Relaxed structures: NbCoNiAl

A uniaxial stress strained NbCoNiAl along [111]. Positive strain is tensile. The atoms and the rest of the lattice relaxed, so that the only stress is the imposed one.

NbCoNiAl (F-43m), spin-polarized, relaxed in HSE06 (doubtful):
{"group": "F-43m", "cell": {"a": 5.984}, "sites": [["Al", "4b", 0, 0, 0.5], ["Co", "4d", 0.25, 0.25, 0.75], ["Nb", "4a", 0, 0, 0], ["Ni", "4c", 0.25, 0.25, 0.25]]}

NbCoNiAl (F-43m), -1% uniaxial strain along [111], spin-polarized, relaxed in r2SCAN:
{"group": "R3m", "cell": {"a": 4.226, "c": 10.224}, "sites": [["Al", "3a", 0, 0, 0.4999], ["Co", "3a", 0, 0, 0.7495], ["Nb", "3a", 0, 0, 0], ["Ni", "3a", 0, 0, 0.2506]]}

NbCoNiAl (F-43m), -1% uniaxial strain along [111], spin-polarized, relaxed in PBEsol:
{"group": "R3m", "cell": {"a": 4.19, "c": 10.128}, "sites": [["Al", "3a", 0, 0, 0.5], ["Co", "3a", 0, 0, 0.7489], ["Nb", "3a", 0, 0, 0.9997], ["Ni", "3a", 0, 0, 0.2514]]}

NbCoNiAl (F-43m), -1% uniaxial strain along [111], spin-polarized, relaxed in HSE06 (doubtful):
{"group": "R3m", "cell": {"a": 4.241, "c": 10.261}, "sites": [["Al", "3a", 0, 0, 0.4998], ["Co", "3a", 0, 0, 0.7494], ["Nb", "3a", 0, 0, 0.0002], ["Ni", "3a", 0, 0, 0.2506]]}

NbCoNiAl (F-43m), +1% uniaxial strain along [111], spin-polarized, relaxed in r2SCAN:
{"group": "R3m", "cell": {"a": 4.206, "c": 10.43}, "sites": [["Al", "3a", 0, 0, 0.4999], ["Co", "3a", 0, 0, 0.2495], ["Nb", "3a", 0, 0, 0], ["Ni", "3a", 0, 0, 0.7507]]}

NbCoNiAl (F-43m), +1% uniaxial strain along [111], spin-polarized, relaxed in PBEsol:
{"group": "R3m", "cell": {"a": 4.162, "c": 10.333}, "sites": [["Al", "3a", 0, 0, 0.5], ["Co", "3a", 0, 0, 0.2482], ["Nb", "3a", 0, 0, 0.9997], ["Ni", "3a", 0, 0, 0.7521]]}

NbCoNiAl (F-43m), +1% uniaxial strain along [111], spin-polarized, relaxed in HSE06 (doubtful):
{"group": "R3m", "cell": {"a": 4.222, "c": 10.469}, "sites": [["Al", "3a", 0, 0, 0.4998], ["Co", "3a", 0, 0, 0.2494], ["Nb", "3a", 0, 0, 0.0002], ["Ni", "3a", 0, 0, 0.7506]]}

NbCoNiAl (F-43m), +2% uniaxial strain along [111], spin-polarized, relaxed in r2SCAN:
{"group": "R3m", "cell": {"a": 4.196, "c": 10.533}, "sites": [["Al", "3a", 0, 0, 0.4997], ["Co", "3a", 0, 0, 0.2489], ["Nb", "3a", 0, 0, 0], ["Ni", "3a", 0, 0, 0.7514]]}

NbCoNiAl (F-43m), +2% uniaxial strain along [111], spin-polarized, relaxed in PBEsol:
{"group": "R3m", "cell": {"a": 4.14, "c": 10.435}, "sites": [["Al", "3a", 0, 0, 0.5], ["Co", "3a", 0, 0, 0.7572], ["Nb", "3a", 0, 0, 0.0004], ["Ni", "3a", 0, 0, 0.2424]]}

NbCoNiAl (F-43m), +2% uniaxial strain along [111], spin-polarized, relaxed in HSE06 (doubtful):
{"group": "R3m", "cell": {"a": 4.213, "c": 10.572}, "sites": [["Al", "3a", 0, 0, 0.5004], ["Co", "3a", 0, 0, 0.7513], ["Nb", "3a", 0, 0, 0.9996], ["Ni", "3a", 0, 0, 0.2487]]}

NbCoNiAl (F-43m), +2% uniaxial strain along [111], other dimensions held, spin-polarized, relaxed in r2SCAN:
{"group": "R3m", "cell": {"a": 4.216, "c": 10.533}, "sites": [["Al", "3a", 0, 0, 0.5003], ["Co", "3a", 0, 0, 0.7509], ["Nb", "3a", 0, 0, 0], ["Ni", "3a", 0, 0, 0.2489]]}

NbCoNiAl (F-43m), +2% uniaxial strain along [111], other dimensions held, spin-polarized, relaxed in PBEsol:
{"group": "R3m", "cell": {"a": 4.177, "c": 10.435}, "sites": [["Al", "3a", 0, 0, 0.5], ["Co", "3a", 0, 0, 0.2463], ["Nb", "3a", 0, 0, 0.9996], ["Ni", "3a", 0, 0, 0.754]]}

NbCoNiAl (F-43m), +2% uniaxial strain along [111], other dimensions held, spin-polarized, relaxed in HSE06 (doubtful):
{"group": "R3m", "cell": {"a": 4.232, "c": 10.572}, "sites": [["Al", "3a", 0, 0, 0.5004], ["Co", "3a", 0, 0, 0.7511], ["Nb", "3a", 0, 0, 0.9997], ["Ni", "3a", 0, 0, 0.2489]]}
